Monoclinic Sr3Mg2Al4 from first principles

The starting structure is a calculated one from the Alexandria database (agm003340207).

How was it computed?
We optimised the atoms and lattice with plane-wave PBEsol in our DFT code, keeping the symmetry. We then ran the hybrid HSE06 (our DFT code) and r2SCAN (VASP) on the result. For comparison we relaxed it with the machine-learned potential SevenNet-0.

Computing times, on virtual CPUs of a shared AMD EPYC server
Method | k-points | One run
PBEsol (our DFT code) | 8×8×4 | 65 s on 1 CPU
r2SCAN (VASP) | 8×8×4 | not given
HSE06 (our DFT code) | 8×8×4 | 54 s on 8 CPUs
SevenNet-0 | n/a | under 1 s on 1 CPU
One run is the wall time to compute the 9-atom cell from scratch, at fixed geometry with those k-points, plus any analysis of its bands, orbitals and charges, which differs between methods.

HSE06 tends to make a metal's bands too wide and its moments too large, so a GGA is often nearer to measurement. The density of states is a broadened average over interpolated bands, and can be 20% or more from the value at the Fermi level itself.

Where are the atoms?
The crystal is monoclinic (C2/m). Its primitive cell in POSCAR format:
Sr3Mg2Al4
1.0
5.8511 -2.4114 -0.1267
5.8511 2.4114 -0.1267
-3.1004 0 8.8255
Mg Al Sr
2 4 3
Direct
0.3407 0.3407 0.6726
0.6593 0.6593 0.3274
0.0723 0.0723 0.4136
0.9277 0.9277 0.5864
0.2657 0.2657 0.9366
0.7343 0.7343 0.0634
0 0 0
0.3556 0.3556 0.3155
0.6444 0.6444 0.6845

What does the calculation predict?
Property | Method and value
Formation energy (eV/atom) | PBEsol gives −0.133, SevenNet-0 gives −0.155
Volume per atom (Å³) | PBEsol gives 27.46, SevenNet-0 gives 28.78
Bulk modulus (GPa) | SevenNet-0 gives 33
Density of states at E_F (states/eV per atom) | PBEsol gives 0.59, HSE06 gives 0.44, r2SCAN gives 0.51
Highest phonon at Γ (cm⁻¹) | PBEsol gives 281, SevenNet-0 gives 250

It has no band gap in PBEsol. It has none in HSE06 either.

What is known of its stability?
At 0 K, PBEsol finds almost no stiffness against one strain.